Relaxed structures: ZnSe

Films of ZnSe with (11-20) faces were cut to different thicknesses. Each has the bulk's composition, and bare surfaces. The in-plane lattice was held at the bulk's, and all atoms relaxed.

The (11-20) surface of ZnSe (R3m), 9.9 Å film, relaxed in HSE06:
30
Lattice="10.1661 -0.0023 0 -1.5943 6.7918 0 0 0 20.9572" pbc="T T F"
Se 5.879 0.221 6.323
Se 1.596 3.842 6.324
Se 8.041 5.565 6.291
Zn -0.707 3.778 6.947
Zn 5.767 5.23 6.91
Zn 2.186 6.068 6.919
Zn 6.349 1.438 8.39
Zn 2.587 3.009 8.391
Zn 8.535 6.73 8.389
Se 2.375 0.532 8.459
Se 8.77 2.026 8.468
Se 5.031 3.535 8.464
Se 5.848 0.163 10.479
Zn 9.299 3.352 10.479
Se 1.561 3.911 10.479
Zn 5.578 4.858 10.479
Se 7.987 5.458 10.479
Zn 1.836 6.38 10.479
Se 2.375 0.532 12.498
Se 8.77 2.026 12.489
Se 5.031 3.535 12.494
Zn 6.349 1.438 12.568
Zn 2.587 3.009 12.566
Zn 8.535 6.73 12.568
Zn -0.707 3.778 14.011
Zn 5.767 5.23 14.048
Zn 2.186 6.068 14.038
Se 5.879 0.221 14.634
Se 1.596 3.842 14.634
Se 8.041 5.565 14.667

The (11-20) surface of ZnSe (R3m), 9.9 Å film, relaxed in PBEsol:
30
Lattice="10.0513 0 0 -1.5748 6.7088 0 0 0 20.9572" pbc="T T F"
Se 7.954 5.511 6.323
Se 5.812 0.224 6.36
Se 1.579 3.789 6.361
Zn -0.695 3.75 7.02
Zn 5.711 5.181 6.984
Zn 2.173 5.983 6.993
Zn 6.28 1.409 8.416
Zn 2.556 2.986 8.418
Zn 8.44 6.639 8.416
Se 2.341 0.536 8.486
Se 8.668 1.994 8.495
Se 4.974 3.481 8.491
Se 5.779 0.157 10.479
Zn 9.191 3.31 10.479
Se 1.538 3.865 10.479
Zn 5.516 4.795 10.479
Se 7.894 5.391 10.479
Zn 1.813 6.304 10.479
Se 2.341 0.536 12.471
Zn 6.28 1.409 12.541
Se 8.668 1.994 12.462
Zn 2.556 2.986 12.539
Se 4.974 3.481 12.466
Zn 8.44 6.639 12.541
Zn -0.695 3.75 13.938
Zn 5.711 5.181 13.973
Zn 2.173 5.983 13.964
Se 5.812 0.224 14.597
Se 1.579 3.789 14.597
Se 7.954 5.511 14.634

The (11-20) surface of ZnSe (R3m), 9.9 Å film, relaxed in r2SCAN:
30
Lattice="10.1176 0.0031 0 -1.5831 6.7441 0 0 0 20.9572" pbc="T T F"
Se 5.848 0.223 6.347
Se 1.589 3.816 6.347
Se 8.004 5.531 6.312
Zn 5.746 5.205 6.948
Zn -0.697 3.76 6.985
Zn 2.184 6.023 6.959
Zn 6.322 1.427 8.404
Zn 2.578 2.995 8.406
Zn 8.497 6.682 8.403
Se 2.359 0.533 8.473
Se 8.728 2.013 8.481
Se 5.009 3.509 8.477
Se 5.818 0.163 10.479
Zn 9.256 3.331 10.479
Se 1.552 3.885 10.479
Zn 5.556 4.825 10.479
Se 7.949 5.422 10.479
Zn 1.83 6.339 10.479
Se 2.359 0.533 12.484
Se 8.728 2.013 12.476
Se 5.009 3.509 12.48
Zn 6.322 1.427 12.553
Zn 2.578 2.995 12.552
Zn 8.497 6.682 12.554
Zn -0.697 3.76 13.972
Zn 5.746 5.205 14.009
Zn 2.184 6.023 13.998
Se 5.848 0.223 14.61
Se 1.589 3.816 14.61
Se 8.004 5.531 14.646
